Relaxed structures: Sn3GeSi

One point defect at a time was put into Sn3GeSi: Sn vacancy (site 3 of 6); Ge-on-Sn antisite (site 5 of 6). The perfect cell has 30 atoms. Its lattice was held, and the atoms relaxed.

Sn3GeSi (Cm), relaxed in r2SCAN (VASP):
{"group": "Cm", "cell": {"a": 7.557, "b": 4.363, "c": 18.002, "beta": 98.04}, "sites": [["Ge", "2a", 0.1012, 0, 0.3031], ["Ge", "2a", 0.2509, 0, 0.7529], ["Si", "2a", 0.2955, 0, 0.8875], ["Si", "2a", 0.3527, 0.5, 0.5582], ["Sn", "2a", 0.004, 0.5, 0.5119], ["Sn", "2a", 0.0518, 0, 0.155], ["Sn", "2a", 0.1441, 0.5, 0.9332], ["Sn", "2a", 0.1975, 0.5, 0.0919], ["Sn", "2a", 0.4015, 0.5, 0.7042], ["Sn", "2a", 0.4508, 0, 0.3521]]}

Sn3GeSi (Cm), relaxed in PBEsol (VASP):
{"group": "Cm", "cell": {"a": 7.536, "b": 4.351, "c": 17.925, "beta": 98.06}, "sites": [["Ge", "2a", 0.2491, 0.5, 0.2474], ["Ge", "2a", 0.3987, 0.5, 0.6967], ["Si", "2a", 0.1474, 0, 0.442], ["Si", "2a", 0.2045, 0.5, 0.1123], ["Sn", "2a", 0.049, 0.5, 0.6477], ["Sn", "2a", 0.0984, 0, 0.2958], ["Sn", "2a", 0.3027, 0, 0.9082], ["Sn", "2a", 0.356, 0, 0.067], ["Sn", "2a", 0.4482, 0.5, 0.8449], ["Sn", "2a", 0.4961, 0, 0.488]]}

Sn3GeSi (Cm), relaxed in vdW-DF2 (VASP):
{"group": "Cm", "cell": {"a": 7.878, "b": 4.548, "c": 18.826, "beta": 98.02}, "sites": [["Ge", "2a", 0.2484, 0.5, 0.2471], ["Ge", "2a", 0.3995, 0.5, 0.6963], ["Si", "2a", 0.1468, 0, 0.4416], ["Si", "2a", 0.2048, 0.5, 0.1135], ["Sn", "2a", 0.0497, 0.5, 0.6468], ["Sn", "2a", 0.098, 0, 0.2964], ["Sn", "2a", 0.3035, 0, 0.9088], ["Sn", "2a", 0.3562, 0, 0.0679], ["Sn", "2a", 0.4479, 0.5, 0.8449], ["Sn", "2a", 0.4952, 0, 0.4866]]}

A neutral Sn vacancy (site 3 of 6) in Sn3GeSi (Cm), 30-atom cell, relaxed in r2SCAN (VASP):
29
Lattice="-6.545 3.7787 0 6.545 3.7787 0 -2.1817 -1.2596 -17.8244" pbc="T T T"
Sn -2.169 1.267 -16.655
Sn -4.358 5.033 -16.67
Sn -0.002 5.045 -16.67
Si -6.533 3.776 -15.8
Si -2.178 3.791 -15.8
Si 2.182 3.779 -15.816
Ge -6.533 3.775 -13.373
Ge -2.179 3.791 -13.373
Ge 2.179 3.777 -13.389
Sn -4.34 2.506 -12.469
Sn -0.014 2.511 -12.474
Sn 4.364 2.546 -12.469
Si -4.382 2.523 -9.83
Si 0.014 2.527 -9.836
Si -2.187 6.279 -9.83
Sn -2.185 1.258 -9.057
Sn 2.176 1.256 -8.977
Sn -0.006 5.035 -8.977
Sn -4.361 5.035 -6.103
Sn -0.002 5.042 -6.103
Ge -0.321 0.19 -5.608
Ge -2.178 3.406 -5.608
Ge 2.495 3.959 -5.609
Sn -0.007 0.002 -2.945
Sn -2.183 3.771 -2.945
Sn 2.179 3.777 -2.949
Sn -4.351 2.506 -1.713
Sn -0.021 2.507 -1.699
Sn 4.358 2.537 -1.713

A neutral Sn vacancy (site 3 of 6) in Sn3GeSi (Cm), 30-atom cell, relaxed in PBEsol (VASP):
29
Lattice="-6.5265 3.7681 0 6.5265 3.7681 0 -2.1755 -1.256 -17.7479" pbc="T T T"
Sn -2.166 1.262 -16.597
Sn -4.349 5.016 -16.61
Sn -0.006 5.03 -16.61
Si -6.522 3.766 -15.73
Si -2.175 3.773 -15.73
Si 2.171 3.765 -15.745
Ge -6.52 3.756 -13.295
Ge -2.183 3.78 -13.295
Ge 2.153 3.755 -13.31
Sn -4.336 2.491 -12.367
Sn -0.031 2.494 -12.361
Sn 4.34 2.535 -12.367
Si -4.33 2.48 -9.731
Si -0.054 2.481 -9.721
Si 4.334 2.546 -9.731
Sn -4.367 5.012 -8.963
Sn -0.019 5.016 -8.963
Sn -2.198 1.243 -8.659
Sn -4.332 5.024 -6.065
Sn 0.009 5.04 -6.065
Ge -0.417 0.269 -5.685
Ge -2.151 3.273 -5.685
Ge 2.615 4.022 -5.705
Sn 0.013 0.011 -3.021
Sn -2.16 3.774 -3.021
Sn 2.186 3.774 -3.032
Sn -4.323 2.507 -1.743
Sn -0.001 2.512 -1.732
Sn 4.361 2.538 -1.743

A neutral Sn vacancy (site 3 of 6) in Sn3GeSi (Cm), 30-atom cell, relaxed in vdW-DF2 (VASP):
29
Lattice="-6.8222 3.9388 0 6.8222 3.9388 0 -2.2741 -1.3129 -18.6416" pbc="T T T"
Sn -2.271 1.315 -17.39
Sn -4.549 5.245 -17.394
Sn -0.006 5.254 -17.394
Si -6.823 3.932 -16.507
Si -2.28 3.941 -16.507
Si 2.267 3.935 -16.512
Ge -6.825 3.93 -13.995
Ge -2.283 3.941 -13.995
Ge 2.255 3.928 -14.003
Sn -4.54 2.606 -13.034
Sn -0.033 2.607 -13.026
Sn 4.535 2.643 -13.034
Si -4.551 2.615 -10.309
Si -0.014 2.618 -10.303
Si 4.538 2.629 -10.309
Sn -4.558 5.242 -9.449
Sn -0.013 5.247 -9.449
Sn -2.287 1.305 -9.34
Sn -4.53 5.243 -6.438
Sn 0.002 5.271 -6.438
Ge -0.371 0.24 -5.892
Ge -2.252 3.498 -5.892
Ge 2.632 4.145 -5.885
Sn -6.789 3.95 -3.097
Sn 2.289 3.948 -3.083
Sn -2.248 3.962 -3.097
Sn -4.504 2.622 -1.758
Sn -0.015 2.617 -1.753
Sn 4.567 2.666 -1.758

A neutral Ge-on-Sn antisite (site 5 of 6) in Sn3GeSi (Cm), 30-atom cell, relaxed in r2SCAN (VASP):
30
Lattice="-6.545 3.7787 0 6.545 3.7787 0 -2.1817 -1.2596 -17.8244" pbc="T T T"
Sn -2.183 1.271 -16.604
Sn 2.169 1.252 -16.612
Sn 0.009 5.031 -16.604
Si -0.021 -0.012 -15.775
Si -2.184 3.801 -15.776
Si 2.2 3.765 -15.776
Ge -0.099 -0.057 -13.363
Ge 2.281 3.72 -13.365
Ge -2.183 3.894 -13.365
Ge 4.365 2.52 -12.555
Sn -4.362 2.519 -12.548
Sn 0.001 2.521 -12.548
Si 4.363 2.519 -10.106
Si -4.362 2.519 -9.951
Si 0.001 2.521 -9.951
Sn -2.18 1.237 -9.168
Sn 2.2 1.27 -9.168
Sn -0.019 5.051 -9.168
Sn -2.178 1.243 -6.304
Sn 2.192 1.266 -6.304
Sn -0.013 5.05 -6.304
Ge 0.009 0.005 -5.401
Ge -2.181 3.769 -5.422
Ge 2.174 3.784 -5.422
Sn -2.182 3.773 -2.775
Sn 2.177 3.782 -2.775
Sn 0.004 0.002 -2.746
Sn -4.354 2.514 -1.622
Sn 0 2.53 -1.622
Sn 4.353 2.513 -1.635

A neutral Ge-on-Sn antisite (site 5 of 6) in Sn3GeSi (Cm), 30-atom cell, relaxed in PBEsol (VASP):
30
Lattice="-6.5265 3.7681 0 6.5265 3.7681 0 -2.1755 -1.256 -17.7479" pbc="T T T"
Sn 2.161 1.248 -16.539
Sn -2.178 1.268 -16.527
Sn 0.009 5.016 -16.527
Si -0.021 -0.012 -15.709
Si -2.18 3.79 -15.711
Si 2.192 3.754 -15.711
Ge -0.102 -0.059 -13.3
Ge 2.274 3.708 -13.303
Ge -2.178 3.884 -13.303
Sn -4.35 2.511 -12.497
Sn 0 2.513 -12.497
Ge 4.35 2.512 -12.499
Si 4.352 2.512 -10.058
Si -4.348 2.512 -9.906
Si 0.002 2.514 -9.906
Sn -2.173 1.233 -9.132
Sn 2.195 1.267 -9.131
Sn -0.018 5.038 -9.132
Sn -2.172 1.237 -6.282
Sn 2.185 1.261 -6.281
Sn -0.014 5.037 -6.282
Ge 0.009 0.005 -5.379
Ge -2.175 3.757 -5.405
Ge 2.166 3.774 -5.405
Sn -2.172 3.763 -2.765
Sn 2.173 3.774 -2.765
Sn 0.008 0.004 -2.731
Sn -4.337 2.508 -1.609
Sn 0.003 2.526 -1.609
Sn 4.342 2.507 -1.626

A neutral Ge-on-Sn antisite (site 5 of 6) in Sn3GeSi (Cm), 30-atom cell, relaxed in vdW-DF2 (VASP):
30
Lattice="-6.8222 3.9388 0 6.8222 3.9388 0 -2.2741 -1.3129 -18.6416" pbc="T T T"
Sn 2.263 1.306 -17.352
Sn -2.276 1.322 -17.345
Sn 0.007 5.245 -17.345
Si -0.022 -0.013 -16.481
Si 2.292 3.925 -16.481
Si -2.278 3.961 -16.481
Ge -0.095 -0.055 -13.98
Ge 2.372 3.883 -13.98
Ge -2.273 4.052 -13.98
Sn -4.544 2.627 -13.109
Sn 0.003 2.629 -13.109
Ge 4.552 2.628 -13.117
Si 4.551 2.628 -10.568
Si -4.543 2.628 -10.414
Si 0.005 2.629 -10.414
Sn -2.269 1.295 -9.613
Sn 2.294 1.325 -9.612
Sn -0.013 5.265 -9.613
Sn -2.277 1.295 -6.613
Sn 2.279 1.316 -6.612
Sn -0.017 5.259 -6.613
Ge 0.003 0.002 -5.666
Ge -2.279 3.926 -5.682
Ge 2.261 3.941 -5.682
Sn 0.008 0.005 -2.88
Sn -2.27 3.936 -2.902
Sn 2.274 3.944 -2.902
Sn -4.543 2.619 -1.682
Sn -0.003 2.633 -1.682
Sn 4.538 2.62 -1.693
